Crystal record: Sc4SeN3 (Pm-3m)

This crystal was built from ScSe (Fm-3m) by replacing 75% of the Se by N in an ordered pattern.

Structure relaxed by PBEsol in the program Quantum ESPRESSO. Relaxed separately: the machine-learned potential PET-OMAD-S and PBE (VASP).

Computing times, on virtual CPUs of a shared server
Method | k-points | One run
PBEsol (Quantum ESPRESSO) | 7×7×7 | 1.9 min on 1 CPU
PBE (VASP) | 7×7×7 | not given
r2SCAN (VASP) | 7×7×7 | not given
PET-OMAD-S | n/a | under 1 s on 1 CPU
One run is the wall time to compute the 8-atom cell from scratch, at fixed geometry with those k-points, plus any analysis of its bands, orbitals and charges, which differs between methods.

A machine-learned potential finds that this structure, once disturbed, distorts and gains at least 122 meV per atom. The density of states is a broadened average over interpolated bands, and can be 20% or more from the value at the Fermi level itself.

The crystal is cubic (Pm-3m). Its primitive cell in fractional coordinates:
a, b, c = 4.742, 4.742, 4.742 Å; α, β, γ = 90°, 90°, 90°
Sc 0 0 0
Sc 0 0.5 0.5
Sc 0.5 0 0.5
Sc 0.5 0.5 0
N 0.5 0.5 0.5
N 0.5 0 0
N 0 0.5 0
Se 0 0 0.5

Formation energy (eV/atom): PBEsol gives −1.570, PET-OMAD-S gives −1.567, PBE gives −1.407
Volume per atom (Å³): PBEsol gives 13.33, PET-OMAD-S gives 13.37, PBE gives 13.86
Bulk modulus (GPa): PBEsol gives 162, PET-OMAD-S gives 165, PBE gives 149
Density of states within 0.4 eV of E_F (states/eV per atom): PBEsol gives 0.16, PBE gives 0.17
Shear modulus (GPa): PBEsol gives 118, PET-OMAD-S gives 118, PBE gives 109
Debye temperature from elasticity (K): PBEsol gives 697, PET-OMAD-S gives 696, PBE gives 673

It has no band gap in PBEsol, and the states at the Fermi level are mainly Sc d.

At 0 K, PBEsol finds no imaginary vibration at the zone centre, though PET-OMAD-S finds it unstable, with imaginary vibration in a supercell of 64 atoms (down to 86i cm⁻¹).